Relaxed structures: ZrSeTe

One point defect at a time was put into a sheet of ZrSeTe: Se vacancy; Zr vacancy; Te vacancy. The perfect cell has 36 atoms. Its lattice was held, and the atoms relaxed.

A sheet of ZrSeTe, relaxed in r2SCAN:
36
Lattice="0 -13.5689 0 11.7768 6.7844 0 0 0 16.6305" pbc="T T F"
Te 0.981 -10.726 6.515
Te 4.907 -10.726 6.515
Te 0.981 -3.942 6.515
Te 4.907 -3.942 6.515
Te 8.833 -3.942 6.515
Te 8.833 2.842 6.515
Se 2.944 -7.374 6.806
Se 6.87 -7.374 6.806
Se 2.944 -0.589 6.806
Se 6.87 -0.589 6.806
Se 10.795 -0.589 6.806
Se 10.795 6.195 6.806
Zr 0.981 -8.422 8.302
Zr 4.907 -8.422 8.302
Zr 8.833 -8.422 8.302
Zr 2.944 -5.147 8.329
Zr 6.87 -5.147 8.329
Zr 10.795 -5.147 8.329
Zr 0.981 -1.638 8.302
Zr 4.907 -1.638 8.302
Zr 8.833 -1.638 8.302
Zr 2.944 1.638 8.329
Zr 6.87 1.638 8.329
Zr 10.795 1.638 8.329
Se 0.981 -12.979 9.824
Se 0.981 -6.195 9.824
Se 4.907 -6.195 9.824
Se 8.833 -6.195 9.824
Se 4.907 0.589 9.824
Se 8.833 0.589 9.824
Te 2.944 -9.627 10.116
Te 2.944 -2.842 10.116
Te 6.87 -2.842 10.116
Te 10.795 -2.842 10.116
Te 6.87 3.942 10.116
Te 10.795 3.942 10.116

A sheet of ZrSeTe, relaxed in PBEsol:
36
Lattice="0 -13.2255 0 11.4485 6.6127 0 0 0 16.6305" pbc="T T F"
Te 0.954 -10.451 6.486
Te 4.77 -10.451 6.486
Te 0.954 -3.838 6.486
Te 4.77 -3.838 6.486
Te 8.586 -3.838 6.486
Te 8.586 2.775 6.486
Se 2.862 -7.187 6.769
Se 6.678 -7.187 6.769
Se 2.862 -0.574 6.769
Se 6.678 -0.574 6.769
Se 10.494 -0.574 6.769
Se 10.494 6.039 6.769
Zr 0.954 -8.207 8.303
Zr 4.77 -8.207 8.303
Zr 8.586 -8.207 8.303
Zr 2.862 -5.019 8.327
Zr 6.678 -5.019 8.327
Zr 10.494 -5.019 8.327
Zr 0.954 -1.594 8.303
Zr 4.77 -1.594 8.303
Zr 8.586 -1.594 8.303
Zr 2.862 1.594 8.327
Zr 6.678 1.594 8.327
Zr 10.494 1.594 8.327
Se 0.954 -12.652 9.861
Se 0.954 -6.039 9.861
Se 4.77 -6.039 9.861
Se 8.586 -6.039 9.861
Se 4.77 0.574 9.861
Se 8.586 0.574 9.861
Te 2.862 -9.388 10.145
Te 2.862 -2.775 10.145
Te 6.678 -2.775 10.145
Te 10.494 -2.775 10.145
Te 6.678 3.838 10.145
Te 10.494 3.838 10.145

A neutral Se vacancy in a sheet of ZrSeTe, 36-atom cell, relaxed in r2SCAN:
35
Lattice="0 -13.5689 0 11.7768 6.7844 0 0 0 16.6305" pbc="T T F"
Te 0.981 -4.147 6.426
Te 8.643 -3.855 6.393
Te 5.096 2.93 6.393
Te 0.981 -10.804 6.543
Te 4.866 -3.935 6.556
Te 8.874 2.849 6.556
Se 2.962 -7.39 6.811
Se 6.881 -7.357 6.81
Se 6.858 -0.573 6.81
Se 10.777 -0.606 6.811
Se 2.835 -0.54 6.927
Se 10.905 6.245 6.927
Zr 10.481 -4.952 8.077
Zr 0.981 -2.021 8.138
Zr 3.259 1.832 8.077
Zr 0.981 -8.462 8.286
Zr 4.982 -8.357 8.34
Zr 8.863 -8.379 8.343
Zr 4.877 -1.595 8.343
Zr 8.758 -1.572 8.34
Zr 2.958 -5.26 8.395
Zr 6.772 -5.115 8.371
Zr 10.781 1.525 8.395
Zr 6.968 1.67 8.371
Se 8.842 -6.114 9.802
Se 4.898 0.671 9.802
Se 0.981 -6.283 9.882
Se 4.903 -6.202 9.944
Se 8.837 0.582 9.944
Te 2.952 -9.724 10.063
Te 10.788 -2.94 10.063
Te 2.89 -2.829 10.112
Te 10.849 3.955 10.112
Te 6.82 -2.801 10.157
Te 6.919 3.983 10.157

A neutral Se vacancy in a sheet of ZrSeTe, 36-atom cell, relaxed in PBEsol:
35
Lattice="0 -13.2255 0 11.4485 6.6127 0 0 0 16.6305" pbc="T T F"
Te 0.954 -4.057 6.41
Te 8.391 -3.747 6.382
Te 4.965 2.865 6.382
Te 0.954 -10.518 6.482
Te 4.727 -3.839 6.536
Te 8.63 2.774 6.536
Se 2.885 -7.2 6.786
Se 6.688 -7.167 6.783
Se 6.669 -0.554 6.783
Se 10.472 -0.587 6.786
Se 2.763 -0.53 6.85
Se 10.593 6.083 6.85
Zr 10.203 -4.832 8.075
Zr 0.954 -1.955 8.125
Zr 3.153 1.781 8.075
Zr 0.954 -8.269 8.28
Zr 8.627 -8.161 8.334
Zr 4.73 -1.548 8.334
Zr 4.847 -8.151 8.35
Zr 2.866 -5.132 8.41
Zr 6.584 -4.977 8.384
Zr 8.509 -1.538 8.35
Zr 10.49 1.481 8.41
Zr 6.773 1.636 8.384
Se 8.612 -5.955 9.833
Se 4.744 0.658 9.833
Se 0.954 -6.141 9.925
Se 4.768 -6.048 9.984
Se 8.588 0.564 9.984
Te 2.867 -9.49 10.091
Te 10.49 -2.877 10.091
Te 2.8 -2.749 10.135
Te 10.556 3.864 10.135
Te 6.622 -2.726 10.192
Te 6.734 3.887 10.192

A neutral Zr vacancy in a sheet of ZrSeTe, 36-atom cell, relaxed in r2SCAN:
35
Lattice="0 -13.5689 0 11.7768 6.7844 0 0 0 16.6305" pbc="T T F"
Te 0.813 -10.692 6.51
Te 5.075 2.876 6.51
Te 0.943 -3.898 6.556
Te 4.946 -3.898 6.556
Te 8.858 -3.918 6.617
Te 8.807 2.866 6.617
Se 2.944 -7.32 6.766
Se 6.966 -7.307 6.777
Se 10.699 -0.523 6.777
Se 10.749 -7.334 6.902
Se 2.944 -0.635 6.888
Se 6.917 -0.549 6.902
Zr 0.842 -8.264 8.136
Zr 5.047 -8.264 8.136
Te 2.944 -10.915 8.302
Zr 2.944 -5.089 8.294
Zr 8.856 -8.41 8.435
Zr 6.871 -5.019 8.391
Zr 8.809 -1.625 8.435
Zr 1.049 -1.52 8.364
Zr 4.839 -1.52 8.364
Zr 10.795 1.766 8.391
Zr 10.786 -5.213 8.55
Zr 6.879 1.572 8.55
Se 1.004 -6.213 9.808
Se 4.884 -6.213 9.808
Se 0.884 -13.002 9.948
Se 8.773 -6.2 9.946
Se 5.004 0.567 9.948
Se 8.892 0.584 9.946
Te 6.675 -9.523 10.14
Te 10.99 -2.738 10.14
Te 2.944 -2.851 10.164
Te 6.897 -2.843 10.221
Te 10.768 3.942 10.221

A neutral Zr vacancy in a sheet of ZrSeTe, 36-atom cell, relaxed in PBEsol:
35
Lattice="0 -13.2255 0 11.4485 6.6127 0 0 0 16.6305" pbc="T T F"
Te 0.727 -10.412 6.46
Te 0.918 -3.805 6.535
Te 4.807 -3.805 6.535
Te 4.997 2.813 6.46
Te 8.589 -3.805 6.59
Te 8.584 2.808 6.59
Se 2.862 -7.146 6.736
Se 6.772 -7.123 6.776
Se 10.401 -0.51 6.776
Se 10.442 -7.143 6.87
Se 2.862 -0.594 6.864
Se 6.731 -0.53 6.87
Zr 0.831 -8.095 8.167
Zr 4.893 -8.095 8.167
Te 2.862 -10.726 8.263
Zr 2.862 -5.006 8.311
Zr 8.605 -8.183 8.447
Zr 6.678 -4.893 8.41
Zr 8.568 -1.57 8.447
Zr 1.011 -1.507 8.356
Zr 4.713 -1.507 8.356
Zr 10.495 1.719 8.41
Zr 10.473 -5.057 8.519
Zr 6.7 1.556 8.519
Se 0.936 -12.621 9.91
Se 0.976 -6.066 9.856
Se 4.748 -6.066 9.856
Se 4.788 0.604 9.91
Se 8.54 -6.03 9.991
Se 8.633 0.583 9.991
Te 6.498 -9.284 10.182
Te 2.862 -2.778 10.184
Te 10.675 -2.672 10.182
Te 6.683 -2.758 10.258
Te 10.49 3.854 10.258

A neutral Te vacancy in a sheet of ZrSeTe, 36-atom cell, relaxed in r2SCAN:
35
Lattice="0 -13.5689 0 11.7768 6.7844 0 0 0 16.6305" pbc="T T F"
Te 1.024 -10.691 6.549
Te 4.865 -10.691 6.549
Te 0.984 -3.986 6.555
Te 4.905 -3.986 6.555
Te 8.856 -3.919 6.553
Te 8.81 2.866 6.553
Se 7.04 -7.264 6.685
Se 2.944 -0.799 6.669
Se 10.625 -0.479 6.685
Se 6.85 -0.594 6.817
Se 10.816 6.191 6.817
Se 2.944 -7.476 6.913
Zr 0.678 -8.247 8.098
Zr 5.211 -8.247 8.098
Zr 2.944 1.29 8.061
Zr 10.855 -5.134 8.337
Zr 0.954 -1.753 8.345
Zr 4.934 -1.753 8.345
Zr 6.81 1.651 8.337
Zr 8.931 -8.375 8.366
Zr 2.944 -5.226 8.39
Zr 6.968 -5.066 8.384
Zr 8.734 -1.591 8.366
Zr 10.698 1.719 8.384
Se 0.918 -6.255 9.826
Se 4.97 -6.255 9.826
Se 1.091 0.594 9.784
Se 4.797 0.594 9.784
Se 8.908 -6.151 9.886
Se 8.758 0.633 9.886
Te 6.763 -9.559 10.085
Te 10.902 -2.775 10.085
Te 2.944 -2.894 10.162
Te 6.883 -2.826 10.227
Te 10.782 3.959 10.227

A neutral Te vacancy in a sheet of ZrSeTe, 36-atom cell, relaxed in PBEsol:
35
Lattice="0 -13.2255 0 11.4485 6.6127 0 0 0 16.6305" pbc="T T F"
Te 0.991 -10.423 6.497
Te 4.733 -10.423 6.497
Te 0.956 -3.885 6.528
Te 4.768 -3.885 6.528
Te 8.607 -3.815 6.528
Te 8.566 2.798 6.528
Se 6.852 -7.075 6.665
Se 2.862 -0.782 6.655
Se 10.321 -0.462 6.665
Se 2.862 -7.281 6.846
Se 6.656 -0.58 6.787
Se 10.517 6.033 6.787
Zr 0.67 -8.05 8.102
Zr 5.055 -8.05 8.102
Zr 2.862 1.276 8.077
Zr 10.565 -4.99 8.335
Zr 0.932 -1.71 8.346
Zr 4.793 -1.71 8.346
Zr 6.608 1.623 8.335
Zr 8.687 -8.156 8.371
Zr 2.862 -5.104 8.385
Zr 6.779 -4.939 8.391
Zr 8.486 -1.543 8.371
Zr 10.393 1.674 8.391
Se 1.064 0.577 9.82
Se 4.661 0.577 9.82
Se 0.889 -6.106 9.857
Se 4.835 -6.106 9.857
Se 8.668 -5.991 9.922
Se 8.505 0.622 9.922
Te 6.575 -9.317 10.114
Te 10.598 -2.705 10.114
Te 2.862 -2.834 10.191
Te 6.688 -2.757 10.256
Te 10.485 3.856 10.256
